Relaxed structures from a DFT study of O on Sb's site in GaSb (F-43m)

They can include metastable forms and reference structures, such as a clean host or a free molecule. Learned potentials proposed many of the starting structures, and made any amorphous part.

A periodic cell (Ga64OSb63, charge -3), relaxed in r2SCAN+rVV10:
128
Lattice="-12.2093 0 12.2093 0 12.2093 12.2093 -12.2093 12.2093 0" pbc="T T T"
Ga -9.166 6.123 3.045
Ga -15.173 12.185 3.021
Ga -12.242 9.173 3.087
Sb -13.555 13.788 4.399
Sb -10.616 10.742 4.461
Sb -4.564 4.573 4.577
Sb -7.63 7.637 4.58
Ga -12.179 12.174 6.011
Ga -15.175 15.22 6.009
Ga -9.167 3.04 6.125
Ga -12.216 6.08 6.141
Ga -6.105 6.101 6.106
Ga -9.208 9.185 6.057
Ga -18.294 12.207 6.125
Sb -7.633 4.574 7.649
Sb -10.687 7.639 7.635
Sb -4.582 7.641 7.628
Sb -13.738 10.711 7.589
Sb -7.639 10.692 7.583
Sb -10.689 13.727 7.585
Sb -16.791 13.778 7.629
Sb -13.739 16.779 7.609
Ga -3.063 6.094 9.147
Ga -12.219 9.185 9.13
Ga -6.106 9.195 9.143
Ga -15.286 12.207 9.133
Ga -9.155 12.213 9.125
Ga -12.204 15.246 9.133
Ga -9.169 6.105 9.166
Ga -21.396 12.183 9.249
Ga -18.41 15.219 9.246
Sb -10.731 4.597 10.678
Sb -7.626 7.644 10.673
Sb -13.766 7.684 10.656
Sb -16.831 10.714 10.684
Sb -10.682 10.699 10.675
Sb -4.546 10.687 10.682
Sb -13.749 13.733 10.669
Sb -7.624 13.73 10.674
Sb -16.81 16.778 10.682
Sb -10.691 16.784 10.673
Sb -13.743 19.835 10.675
Sb -20.02 13.788 10.868
Ga -18.277 6.08 12.203
Ga -12.249 6.15 12.17
Ga -6.113 6.106 12.213
Ga -21.33 9.174 12.181
Ga -15.29 9.187 12.203
Ga -9.162 9.158 12.207
Ga -18.408 12.177 12.245
Ga -12.211 12.219 12.208
Ga -6.083 12.208 12.204
Ga -15.285 15.245 12.215
Ga -9.144 15.267 12.198
Ga -12.205 18.325 12.214
Ga -15.233 21.379 12.241
Ga -9.431 3.188 12.499
Ga -23.877 12.464 12.747
Sb -13.741 4.596 13.689
Sb -16.786 7.641 13.735
Sb -10.686 7.629 13.734
Sb -13.743 10.699 13.739
Sb -7.627 10.69 13.733
Sb -16.832 13.729 13.734
Sb -4.544 13.725 13.738
Sb -10.681 13.754 13.738
Sb -13.746 16.784 13.729
Sb -7.623 16.791 13.742
Sb -16.792 19.841 13.739
Sb -10.687 19.87 13.732
Sb -13.65 22.927 13.669
Sb -19.96 10.747 13.809
O -22.864 14.767 13.764
Sb -19.826 16.815 13.787
Ga -21.994 12.553 14.641
Ga -11.922 3.186 14.99
Ga -18.363 9.188 15.215
Ga -15.255 6.104 15.251
Ga -12.212 9.158 15.259
Ga -15.294 12.212 15.267
Ga -9.155 12.214 15.265
Ga -18.394 15.185 15.321
Ga -6.089 15.249 15.252
Ga -12.221 15.267 15.276
Ga -15.292 18.286 15.272
Ga -21.329 18.365 15.299
Ga -18.283 21.395 15.271
Sb -20.067 13.558 16.561
Sb -13.746 7.642 16.795
Sb -16.835 10.693 16.783
Sb -10.685 10.689 16.795
Sb -13.745 13.73 16.796
Sb -7.621 13.736 16.8
Sb -16.817 16.741 16.787
Sb -22.841 16.816 16.802
Sb -10.677 16.789 16.798
Sb -13.741 19.799 16.798
Sb -19.81 19.897 16.817
Sb -16.745 22.923 16.788
Ga -18.41 12.294 18.219
Ga -21.309 15.184 18.234
Ga -12.205 6.105 18.307
Ga -15.273 9.195 18.316
Ga -12.214 12.208 18.338
Ga -15.285 15.244 18.34
Ga -18.317 18.295 18.312
Ga -15.258 21.343 18.309
Ga -21.356 21.394 18.346
Sb -16.792 13.682 19.837
Sb -19.843 16.742 19.811
Sb -22.888 19.84 19.836
Sb -16.789 19.828 19.841
Sb -13.736 10.688 19.877
Sb -10.679 13.724 19.879
Sb -13.731 16.742 19.872
Sb -19.839 22.923 19.884
Ga -18.291 15.244 21.343
Ga -21.356 18.286 21.338
Ga -15.184 12.28 21.447
Ga -12.259 15.184 21.443
Ga -15.26 18.294 21.369
Ga -18.319 21.345 21.373
Ga -24.385 21.378 21.395
Sb -16.758 16.741 22.897
Sb -19.83 19.799 22.889
Sb -22.957 22.922 22.979
Sb -13.532 13.56 23.099
Ga -15.187 15.185 24.37

A periodic cell (Ga27OSb26, charge -3), relaxed in r2SCAN+rVV10:
54
Lattice="9.157 0 -9.157 0 9.157 -9.157 9.157 9.157 0" pbc="T T T"
Ga 15.163 15.194 -18.194
Sb 16.773 16.845 -16.931
Sb 13.574 13.509 -16.829
O 9.766 10.424 -16.144
Ga 11.808 9.882 -15.842
Ga 9.042 11.943 -15.252
Ga 12.138 15.091 -15.256
Ga 18.222 15.35 -15.298
Ga 15.218 18.171 -15.295
Ga 15.223 12.153 -15.229
Sb 10.693 7.838 -13.983
Sb 13.682 10.553 -13.801
Sb 16.796 13.709 -13.77
Sb 13.676 16.658 -13.758
Sb 7.472 10.595 -13.66
Sb 10.584 13.621 -13.699
Ga 12.129 6.241 -12.363
Ga 9.168 9.11 -12.254
Ga 9.149 3.07 -12.187
Ga 12.261 12.153 -12.232
Ga 15.27 15.198 -12.214
Ga 12.246 18.246 -12.188
Ga 15.298 9.211 -12.132
Ga 9.226 15.361 -12.051
Sb 10.827 4.521 -10.727
Sb 7.706 7.528 -10.696
Sb 13.736 7.58 -10.698
Sb 4.662 10.608 -10.678
Sb 10.681 10.656 -10.693
Sb 13.727 13.713 -10.663
Sb 16.941 10.651 -10.553
Sb 7.624 13.767 -10.614
Sb 10.741 16.98 -10.434
Ga 9.261 5.988 -9.195
Ga 12.225 9.123 -9.167
Ga 15.291 12.184 -9.168
Ga 3.172 6.17 -9.08
Ga 6.194 9.052 -9.146
Ga 2.888 11.746 -9.087
Ga 9.205 12.221 -9.137
Ga 9.991 1.08 -8.947
Sb 7.713 4.498 -7.626
Sb 10.697 7.583 -7.621
Sb 7.666 10.678 -7.628
Sb 13.733 10.669 -7.617
Sb 10.697 13.799 -7.608
Sb 4.607 7.751 -7.504
Ga 3.059 3.069 -6.099
Ga 6.191 6.117 -6.131
Ga 9.191 9.147 -6.081
Sb 4.599 4.63 -4.598
Sb 7.675 7.639 -4.514
Sb 10.723 10.678 -4.544
Ga 6.08 3.109 -3.002

A periodic cell (Ga27OSb26, charge -2, atomic moments summing to 0.6 μB), relaxed in r2SCAN+rVV10:
54
Lattice="9.157 0 -9.157 0 9.157 -9.157 9.157 9.157 0" pbc="T T T"
Ga 9.733 9.312 -17.757
O 10.703 11.392 -16.783
Sb 13.746 13.726 -16.752
Sb 16.876 16.79 -16.767
Ga 11.623 9.368 -15.852
Ga 6.178 9.136 -15.247
Ga 18.288 15.191 -15.196
Ga 12.271 15.29 -15.216
Sb 13.555 10.477 -13.939
Sb 7.769 10.741 -13.852
Sb 10.703 7.648 -13.809
Sb 16.777 13.607 -13.705
Sb 10.737 13.728 -13.739
Sb 13.798 16.811 -13.688
Ga 9.167 9.129 -12.264
Ga 12.267 12.108 -12.293
Ga 15.275 9.233 -12.217
Ga 6.126 12.173 -12.204
Ga 15.281 15.183 -12.204
Ga 9.191 15.275 -12.188
Ga 3.082 9.132 -12.147
Sb 10.664 4.574 -10.667
Sb 13.767 7.62 -10.699
Sb 7.604 7.655 -10.723
Sb 10.696 10.656 -10.707
Sb 13.781 13.608 -10.707
Sb 7.651 13.727 -10.678
Sb 4.478 10.743 -10.561
Sb 10.718 16.783 -10.609
Sb 16.985 10.482 -10.498
Ga 9.136 6.141 -9.19
Ga 6.064 9.133 -9.162
Ga 12.234 9.137 -9.163
Ga 15.363 12.109 -9.182
Ga 9.184 12.185 -9.152
Ga 12.291 15.193 -9.194
Ga 6.145 15.276 -9.136
Ga 11.945 3.074 -8.872
Sb 7.66 4.573 -7.663
Sb 10.706 7.613 -7.627
Sb 4.516 7.657 -7.623
Sb 7.63 10.656 -7.638
Sb 13.772 10.655 -7.62
Sb 10.702 13.729 -7.628
Ga 9.454 3.074 -6.381
Ga 6.095 6.119 -6.124
Ga 9.175 9.14 -6.099
Ga 6.041 12.107 -6.072
Ga 12.224 12.188 -6.105
Sb 4.597 4.566 -4.575
Sb 7.634 7.622 -4.57
Sb 10.711 10.657 -4.553
Ga 3.049 6.114 -3.071
Ga 9.145 12.11 -2.965

A periodic cell (Ga27OSb26, charge -2, atomic moments summing to 0.6 μB), relaxed in r2SCAN+rVV10:
54
Lattice="9.157 0 -9.157 0 9.157 -9.157 9.157 9.157 0" pbc="T T T"
Ga 12.025 12.28 -17.997
Sb 16.814 16.697 -16.771
Sb 13.8 13.753 -16.721
O 10.943 11.506 -16.566
Ga 11.366 9.524 -16.135
Ga 9.494 12.259 -15.494
Ga 6.184 9.13 -15.255
Ga 12.288 15.305 -15.209
Sb 13.535 10.46 -13.979
Sb 10.698 7.739 -13.898
Sb 7.77 10.747 -13.868
Sb 16.803 13.607 -13.685
Sb 10.771 13.741 -13.716
Sb 13.815 16.816 -13.668
Ga 12.169 6.159 -12.281
Ga 9.167 9.139 -12.277
Ga 15.245 9.24 -12.258
Ga 12.302 12.095 -12.296
Ga 15.303 15.181 -12.188
Ga 3.076 9.13 -12.137
Sb 10.688 4.576 -10.661
Sb 13.755 7.622 -10.726
Sb 7.624 7.659 -10.717
Sb 10.703 10.662 -10.716
Sb 13.801 13.604 -10.696
Sb 7.636 13.696 -10.713
Sb 10.711 16.692 -10.676
Sb 4.479 10.753 -10.568
Sb 16.952 10.476 -10.541
Ga 9.149 6.136 -9.189
Ga 12.235 9.136 -9.175
Ga 6.076 9.151 -9.173
Ga 15.376 12.104 -9.173
Ga 9.189 12.191 -9.165
Ga 12.311 15.189 -9.189
Ga 0.367 9.073 -8.807
Sb 7.672 4.57 -7.659
Sb 10.719 7.614 -7.627
Sb 4.448 7.751 -7.646
Sb 13.776 10.646 -7.627
Sb 7.644 10.666 -7.642
Sb 10.71 13.723 -7.633
Ga 6.057 6.161 -6.173
Ga 9.178 9.137 -6.104
Ga 12.229 12.177 -6.11
Ga 6.064 12.095 -6.043
Ga 9.152 15.181 -6.03
Sb 4.58 4.596 -4.604
Sb 7.619 7.623 -4.59
Sb 10.715 10.649 -4.553
Ga 6.093 3.014 -3.091
Ga 9.156 6.08 -3.081
Ga 0.014 2.95 -2.951
Ga 6.119 6.087 -0.035

A periodic cell (Ga27OSb26, charge +1), relaxed in HSE06:
54
Lattice="9.157 0 -9.157 0 9.157 -9.157 9.157 9.157 0" pbc="T T T"
Ga 9.333 9.319 -17.89
Sb 13.836 13.822 -16.745
Sb 16.81 16.807 -16.679
O 10.342 10.325 -16.446
Ga 11.789 9.318 -15.44
Ga 9.327 11.777 -15.439
Ga 15.174 18.261 -15.205
Sb 10.579 7.646 -13.761
Sb 7.639 10.596 -13.752
Sb 13.606 10.662 -13.824
Sb 10.653 13.61 -13.822
Sb 16.741 13.677 -13.688
Sb 13.666 16.741 -13.678
Ga 15.263 9.175 -12.208
Ga 12.191 12.196 -12.214
Ga 15.228 15.228 -12.178
Ga 9.096 9.1 -12.132
Sb 10.653 4.663 -10.788
Sb 4.665 10.678 -10.774
Sb 13.734 7.665 -10.681
Sb 10.663 10.663 -10.689
Sb 13.712 13.698 -10.667
Sb 7.673 13.753 -10.684
Sb 7.572 7.582 -10.618
Sb 16.877 10.667 -10.55
Sb 10.679 16.872 -10.535
Ga 9.158 12.186 -9.154
Ga 9.151 6.074 -9.125
Ga 6.071 9.155 -9.117
Ga 12.19 9.162 -9.146
Ga 15.256 12.196 -9.144
Ga 12.204 15.227 -9.149
Sb 7.717 4.449 -7.616
Sb 10.679 7.619 -7.631
Sb 4.435 7.716 -7.631
Sb 7.629 10.672 -7.628
Sb 13.73 10.664 -7.618
Sb 10.667 13.716 -7.62
Ga 6.121 6.124 -6.132
Ga 12.168 6.077 -6.093
Ga 9.159 9.144 -6.107
Ga 6.089 12.153 -6.095
Ga 12.202 12.188 -6.107
Ga 9.115 15.167 -6.062
Sb 4.581 4.596 -4.63
Sb 7.631 7.643 -4.579
Sb 10.677 10.672 -4.578
Ga 6.189 3.125 -3.138
Ga 9.179 6.124 -3.061
Ga 3.099 6.193 -3.139
Ga 12.163 9.154 -3.016
Ga 9.15 12.155 -3.035
Ga 3.414 3.435 -0.355
Ga 6.188 6.192 -0.038

A periodic cell (Ga27OSb26, net moment 1 μB), relaxed in HSE06:
54
Lattice="9.157 0 -9.157 0 9.157 -9.157 9.157 9.157 0" pbc="T T T"
Ga 9.371 9.326 -17.919
Sb 13.788 13.788 -16.777
Sb 16.818 16.817 -16.714
O 10.387 10.328 -16.501
Ga 11.812 9.328 -15.493
Ga 9.383 11.789 -15.507
Ga 15.224 12.171 -15.251
Ga 12.179 15.226 -15.244
Ga 18.277 15.196 -15.222
Ga 15.213 18.281 -15.208
Sb 10.617 7.659 -13.771
Sb 13.606 10.642 -13.828
Sb 7.661 10.658 -13.774
Sb 10.621 13.626 -13.829
Sb 16.751 13.68 -13.7
Sb 13.688 16.751 -13.696
Ga 9.15 3.021 -12.168
Ga 9.102 9.123 -12.173
Ga 3.032 9.151 -12.171
Ga 15.266 9.189 -12.21
Ga 12.186 12.207 -12.243
Ga 15.234 15.227 -12.184
Sb 10.683 4.631 -10.735
Sb 13.736 7.669 -10.684
Sb 4.617 10.698 -10.721
Sb 10.669 10.672 -10.698
Sb 13.714 13.689 -10.674
Sb 7.666 13.755 -10.684
Sb 7.592 7.595 -10.643
Sb 16.877 10.652 -10.551
Sb 10.677 16.865 -10.555
Ga 9.157 12.189 -9.153
Ga 12.213 15.236 -9.157
Ga 6.125 3.054 -9.14
Ga 9.144 6.071 -9.134
Ga 6.073 9.151 -9.139
Ga 12.192 9.167 -9.144
Sb 7.721 4.47 -7.584
Sb 10.678 7.617 -7.628
Sb 4.457 7.71 -7.627
Sb 7.619 10.676 -7.625
Sb 13.744 10.674 -7.622
Sb 10.671 13.725 -7.622
Ga 6.112 6.128 -6.132
Ga 9.16 9.153 -6.104
Ga 12.202 12.19 -6.104
Sb 4.581 4.598 -4.619
Sb 7.629 7.643 -4.577
Sb 10.677 10.678 -4.562
Ga 6.157 3.111 -3.107
Ga 9.181 6.129 -3.056
Ga 3.087 6.174 -3.115
Ga 3.167 3.189 -0.108
Ga 6.165 6.174 -0.028

A periodic cell (Ga27OSb26, charge -1), relaxed in HSE06:
54
Lattice="9.157 0 -9.157 0 9.157 -9.157 9.157 9.157 0" pbc="T T T"
Ga 15.171 15.177 -18.214
Ga 10.32 10.267 -18.125
Sb 16.808 16.843 -17
Sb 13.524 13.535 -16.885
O 10.447 10.441 -16.132
Ga 18.122 15.265 -15.358
Ga 15.142 12.166 -15.282
Ga 12.132 15.13 -15.286
Ga 15.246 18.132 -15.347
Ga 11.848 9.352 -15.25
Ga 9.356 11.837 -15.234
Sb 10.533 7.597 -13.784
Sb 7.591 10.542 -13.774
Sb 16.699 13.692 -13.776
Sb 13.686 16.674 -13.793
Sb 13.678 10.645 -13.685
Sb 10.631 13.675 -13.673
Ga 12.24 18.257 -12.263
Ga 18.229 12.206 -12.22
Ga 15.215 15.209 -12.205
Ga 9.092 9.089 -12.146
Ga 15.352 9.184 -12.065
Ga 12.212 12.208 -12.142
Ga 9.187 15.378 -12.065
Sb 4.667 10.694 -10.852
Sb 10.669 4.664 -10.841
Sb 10.649 10.649 -10.668
Sb 7.615 13.762 -10.653
Sb 7.564 7.564 -10.63
Sb 13.739 7.617 -10.65
Sb 13.749 13.708 -10.598
Sb 17.004 10.664 -10.452
Sb 10.751 17.001 -10.495
Ga 9.16 6.043 -9.156
Ga 6.045 9.173 -9.168
Ga 6.163 3.029 -9.1
Ga 3.058 6.126 -9.124
Ga 12.198 9.144 -9.134
Ga 9.138 12.199 -9.148
Sb 10.659 7.603 -7.623
Sb 4.45 7.772 -7.582
Sb 7.591 10.675 -7.626
Sb 13.741 10.661 -7.603
Sb 10.642 13.759 -7.623
Sb 7.764 4.459 -7.544
Ga 6.148 6.164 -6.117
Ga 9.156 9.169 -6.098
Ga 12.185 12.211 -6.124
Sb 4.59 4.614 -4.646
Sb 10.677 10.697 -4.564
Sb 7.654 7.665 -4.527
Ga 6.204 3.118 -3.164
Ga 3.085 6.209 -3.155
Ga 2.903 2.907 -0.297

A periodic cell (Ga27OSb26, charge -2, net moment 1 μB), relaxed in HSE06:
54
Lattice="9.157 0 -9.157 0 9.157 -9.157 9.157 9.157 0" pbc="T T T"
Ga 15.194 15.211 -18.189
Ga 10.287 10.25 -18.122
Sb 16.846 16.877 -16.993
Sb 13.545 13.55 -16.876
O 10.303 10.403 -16.135
Ga 11.813 9.4 -15.361
Ga 9.295 11.857 -15.283
Ga 15.145 12.161 -15.27
Ga 12.132 15.127 -15.274
Ga 18.131 15.28 -15.335
Ga 15.256 18.14 -15.332
Sb 10.571 7.621 -13.8
Sb 7.579 10.567 -13.754
Sb 16.725 13.672 -13.76
Sb 13.681 16.686 -13.78
Sb 13.654 10.601 -13.74
Sb 10.592 13.669 -13.698
Ga 12.225 6.206 -12.29
Ga 9.1 9.088 -12.164
Ga 12.215 12.202 -12.195
Ga 18.24 12.183 -12.181
Ga 15.222 15.201 -12.21
Ga 12.23 18.255 -12.23
Ga 15.334 9.223 -12.088
Ga 9.191 15.39 -12.079
Sb 10.694 4.627 -10.802
Sb 4.667 10.69 -10.823
Sb 13.757 7.618 -10.655
Sb 10.655 10.66 -10.681
Sb 7.581 7.556 -10.636
Sb 13.746 13.689 -10.617
Sb 7.615 13.787 -10.647
Sb 10.721 16.999 -10.473
Sb 17.021 10.602 -10.443
Ga 9.175 6.029 -9.156
Ga 6.053 9.152 -9.161
Ga 9.145 12.213 -9.153
Ga 6.196 3.022 -9.128
Ga 3.083 6.135 -9.135
Ga 12.21 9.147 -9.144
Sb 10.667 7.606 -7.624
Sb 4.466 7.766 -7.559
Sb 7.6 10.679 -7.63
Sb 13.76 10.666 -7.612
Sb 10.65 13.778 -7.623
Sb 7.767 4.466 -7.547
Ga 6.145 6.161 -6.146
Ga 9.155 9.165 -6.092
Ga 12.198 12.22 -6.125
Sb 4.591 4.629 -4.632
Sb 10.688 10.697 -4.56
Sb 7.633 7.667 -4.532
Ga 6.184 3.121 -3.135
Ga 2.904 2.85 -0.207

A periodic cell (Ga27OSb26, charge -3), relaxed in HSE06:
54
Lattice="9.157 0 -9.157 0 9.157 -9.157 9.157 9.157 0" pbc="T T T"
Ga 12.011 12.322 -17.997
Ga 9.547 9.213 -17.931
Sb 16.844 16.737 -16.788
Sb 13.809 13.756 -16.713
O 10.938 11.693 -16.534
Ga 11.368 9.71 -16.099
Ga 9.476 12.323 -15.458
Ga 9.16 6.079 -15.151
Ga 6.203 9.131 -15.248
Ga 15.162 12.057 -15.16
Ga 12.283 15.289 -15.19
Sb 13.465 10.354 -14.009
Sb 10.782 7.75 -13.869
Sb 7.78 10.753 -13.836
Sb 16.789 13.604 -13.707
Sb 10.761 13.757 -13.661
Sb 13.812 16.819 -13.661
Ga 9.184 9.101 -12.274
Ga 15.207 9.277 -12.267
Ga 12.315 12.059 -12.311
Ga 12.144 6.134 -12.249
Ga 6.096 12.161 -12.217
Ga 15.289 15.163 -12.183
Ga 3.07 9.127 -12.11
Ga 18.273 12.09 -12.092
Sb 10.664 4.551 -10.657
Sb 13.743 7.628 -10.725
Sb 7.608 7.65 -10.704
Sb 10.693 10.664 -10.711
Sb 13.766 13.605 -10.681
Sb 7.633 13.709 -10.682
Sb 10.69 16.73 -10.626
Sb 16.93 10.413 -10.541
Sb 4.48 10.75 -10.531
Ga 9.134 6.116 -9.177
Ga 12.229 9.136 -9.162
Ga 15.381 12.091 -9.197
Ga 3.17 6.079 -9.147
Ga 6.044 9.104 -9.124
Ga 9.186 12.193 -9.134
Sb 7.656 4.552 -7.644
Sb 10.705 7.604 -7.611
Sb 7.612 10.667 -7.621
Sb 13.783 10.653 -7.618
Sb 10.705 13.748 -7.609
Sb 4.445 7.759 -7.524
Ga 6.064 6.137 -6.162
Ga 9.157 9.136 -6.085
Ga 12.22 12.179 -6.094
Sb 4.58 4.585 -4.575
Sb 7.596 7.629 -4.568
Sb 10.699 10.651 -4.529
Ga 9.157 6.118 -3.04
Ga 6.116 6.12 -0.006

A periodic cell (Ga27OSb26, net moment 1 μB), relaxed in HSE06:
54
Lattice="9.157 0 -9.157 0 9.157 -9.157 9.157 9.157 0" pbc="T T T"
Ga 11.958 11.905 -18.067
Ga 9.426 9.393 -18.016
O 10.654 10.597 -16.768
Sb 13.667 13.67 -16.818
Sb 16.855 16.853 -16.75
Ga 11.908 9.393 -15.541
Ga 9.388 11.888 -15.511
Ga 15.23 12.21 -15.265
Ga 12.194 15.209 -15.258
Ga 18.295 15.233 -15.237
Ga 15.244 18.292 -15.232
Sb 10.654 7.692 -13.803
Sb 7.667 10.673 -13.778
Sb 13.644 10.68 -13.812
Sb 10.629 13.664 -13.797
Sb 16.771 13.708 -13.723
Sb 13.714 16.753 -13.735
Ga 9.162 3.059 -12.178
Ga 12.221 6.128 -12.213
Ga 3.066 9.136 -12.199
Ga 9.127 9.133 -12.202
Ga 15.257 9.169 -12.201
Ga 12.187 12.212 -12.233
Ga 15.25 15.238 -12.203
Sb 7.625 7.598 -10.672
Sb 13.722 7.659 -10.669
Sb 10.67 10.678 -10.696
Sb 7.636 13.74 -10.664
Sb 13.726 13.708 -10.685
Sb 10.715 4.515 -10.616
Sb 4.528 10.677 -10.629
Sb 16.863 10.689 -10.59
Sb 10.698 16.854 -10.593
Ga 9.153 6.058 -9.15
Ga 15.266 6.128 -9.162
Ga 6.1 9.136 -9.167
Ga 12.215 15.235 -9.159
Ga 6.113 3.056 -9.141
Ga 12.185 9.164 -9.137
Ga 9.155 12.188 -9.146
Sb 7.686 4.508 -7.595
Sb 10.674 7.608 -7.625
Sb 4.492 7.698 -7.645
Sb 7.608 10.679 -7.626
Sb 13.74 10.678 -7.622
Sb 10.675 13.731 -7.622
Ga 6.092 6.125 -6.087
Ga 9.167 9.164 -6.111
Ga 12.198 12.188 -6.099
Sb 4.562 4.584 -4.585
Sb 7.63 7.657 -4.58
Sb 10.679 10.678 -4.553
Ga 6.1 3.082 -3.046
Ga 9.137 6.127 -3.035

A periodic cell (Ga27OSb26, charge +1), relaxed in DD-RSH-CAM:
54
Lattice="9.157 0 -9.157 0 9.157 -9.157 9.157 9.157 0" pbc="T T T"
Ga 9.352 9.338 -17.878
Sb 13.833 13.821 -16.743
Sb 16.816 16.816 -16.684
O 10.341 10.328 -16.447
Ga 11.773 9.337 -15.46
Ga 9.348 11.766 -15.459
Ga 15.177 18.261 -15.202
Sb 10.584 7.656 -13.766
Sb 7.648 10.607 -13.759
Sb 13.597 10.648 -13.833
Sb 10.64 13.603 -13.83
Sb 16.738 13.675 -13.685
Sb 13.665 16.737 -13.679
Ga 15.266 9.171 -12.211
Ga 12.192 12.194 -12.22
Ga 15.225 15.223 -12.175
Ga 9.094 9.1 -12.131
Sb 10.648 4.663 -10.784
Sb 4.659 10.671 -10.769
Sb 13.732 7.668 -10.68
Sb 10.665 10.666 -10.692
Sb 13.708 13.695 -10.664
Sb 7.674 13.753 -10.687
Sb 7.57 7.579 -10.617
Sb 16.882 10.658 -10.543
Sb 10.672 16.883 -10.528
Ga 9.162 12.188 -9.155
Ga 6.104 3.039 -9.143
Ga 9.147 6.072 -9.118
Ga 6.071 9.15 -9.11
Ga 12.191 9.165 -9.144
Ga 12.203 15.23 -9.148
Sb 7.724 4.442 -7.603
Sb 10.679 7.621 -7.631
Sb 4.425 7.726 -7.621
Sb 7.63 10.676 -7.63
Sb 13.735 10.665 -7.618
Sb 10.666 13.72 -7.619
Ga 6.12 6.123 -6.138
Ga 12.162 6.073 -6.092
Ga 9.16 9.148 -6.109
Ga 6.087 12.147 -6.091
Ga 12.204 12.19 -6.111
Ga 9.113 15.167 -6.059
Sb 4.583 4.596 -4.631
Sb 7.635 7.64 -4.584
Sb 10.679 10.677 -4.58
Ga 6.188 3.12 -3.138
Ga 9.185 6.123 -3.061
Ga 3.1 6.192 -3.141
Ga 12.16 9.15 -3.018
Ga 9.148 12.15 -3.032
Ga 3.401 3.418 -0.342
Ga 6.191 6.192 -0.04

A periodic cell (Ga27OSb26, net moment 1 μB), relaxed in DD-RSH-CAM:
54
Lattice="9.157 0 -9.157 0 9.157 -9.157 9.157 9.157 0" pbc="T T T"
Ga 9.382 9.336 -17.919
Sb 13.785 13.785 -16.779
Sb 16.825 16.825 -16.72
O 10.392 10.332 -16.507
Ga 11.812 9.339 -15.504
Ga 9.396 11.789 -15.519
Ga 15.22 12.166 -15.249
Ga 12.174 15.22 -15.242
Ga 18.276 15.197 -15.221
Ga 15.216 18.282 -15.205
Sb 10.625 7.667 -13.779
Sb 13.6 10.63 -13.832
Sb 7.669 10.67 -13.782
Sb 10.606 13.621 -13.835
Sb 16.75 13.677 -13.699
Sb 13.685 16.751 -13.696
Ga 12.185 12.208 -12.251
Ga 9.148 3.016 -12.164
Ga 3.028 9.15 -12.167
Ga 9.1 9.123 -12.176
Ga 15.267 9.196 -12.211
Ga 15.234 15.226 -12.184
Sb 10.685 4.626 -10.732
Sb 13.738 7.671 -10.685
Sb 4.612 10.701 -10.717
Sb 10.67 10.672 -10.703
Sb 13.713 13.686 -10.675
Sb 7.668 13.757 -10.685
Sb 7.592 7.594 -10.639
Sb 16.881 10.641 -10.546
Sb 10.668 16.868 -10.549
Ga 9.159 12.188 -9.154
Ga 12.215 15.239 -9.158
Ga 6.131 3.056 -9.139
Ga 9.143 6.066 -9.13
Ga 6.069 9.15 -9.135
Ga 12.192 9.169 -9.144
Sb 7.726 4.465 -7.571
Sb 10.678 7.616 -7.628
Sb 4.452 7.714 -7.617
Sb 7.618 10.676 -7.625
Sb 13.747 10.674 -7.622
Sb 10.671 13.728 -7.622
Ga 6.114 6.13 -6.138
Ga 9.159 9.151 -6.103
Ga 12.203 12.19 -6.105
Sb 4.582 4.6 -4.622
Sb 7.626 7.642 -4.574
Sb 10.676 10.678 -4.562
Ga 6.158 3.111 -3.107
Ga 9.187 6.131 -3.057
Ga 3.086 6.176 -3.116
Ga 3.148 3.171 -0.089
Ga 6.166 6.176 -0.028

A periodic cell (Ga27OSb26, charge -1), relaxed in DD-RSH-CAM:
54
Lattice="9.157 0 -9.157 0 9.157 -9.157 9.157 9.157 0" pbc="T T T"
Ga 15.176 15.182 -18.206
Ga 10.307 10.251 -18.111
Sb 16.832 16.869 -17.028
Sb 13.522 13.533 -16.886
O 10.444 10.436 -16.134
Ga 18.115 15.273 -15.37
Ga 15.253 18.129 -15.356
Ga 11.838 9.359 -15.257
Ga 15.137 12.162 -15.28
Ga 12.125 15.124 -15.285
Ga 9.364 11.825 -15.242
Sb 10.53 7.597 -13.791
Sb 7.59 10.541 -13.778
Sb 16.697 13.693 -13.781
Sb 13.688 16.668 -13.801
Sb 13.675 10.633 -13.686
Sb 10.616 13.671 -13.672
Ga 12.243 18.254 -12.264
Ga 18.222 12.204 -12.213
Ga 15.215 15.209 -12.205
Ga 9.089 9.087 -12.143
Ga 15.355 9.186 -12.061
Ga 12.213 12.21 -12.144
Ga 9.189 15.383 -12.06
Sb 4.671 10.699 -10.856
Sb 10.672 4.667 -10.846
Sb 10.65 10.649 -10.672
Sb 7.561 7.56 -10.623
Sb 13.742 7.617 -10.646
Sb 13.752 13.706 -10.593
Sb 7.617 13.766 -10.65
Sb 10.743 17.008 -10.487
Sb 17.011 10.646 -10.437
Ga 9.162 6.038 -9.153
Ga 6.041 9.175 -9.166
Ga 6.169 3.028 -9.094
Ga 3.059 6.129 -9.121
Ga 12.198 9.147 -9.133
Ga 9.14 12.197 -9.149
Sb 10.658 7.604 -7.622
Sb 4.443 7.782 -7.572
Sb 7.592 10.676 -7.625
Sb 13.74 10.663 -7.6
Sb 10.641 13.761 -7.623
Sb 7.776 4.452 -7.531
Ga 6.15 6.167 -6.129
Ga 9.157 9.17 -6.097
Ga 12.181 12.21 -6.121
Sb 4.592 4.618 -4.654
Sb 10.675 10.697 -4.557
Sb 7.652 7.664 -4.527
Ga 6.209 3.127 -3.171
Ga 3.091 6.216 -3.163
Ga 2.897 2.902 -0.291
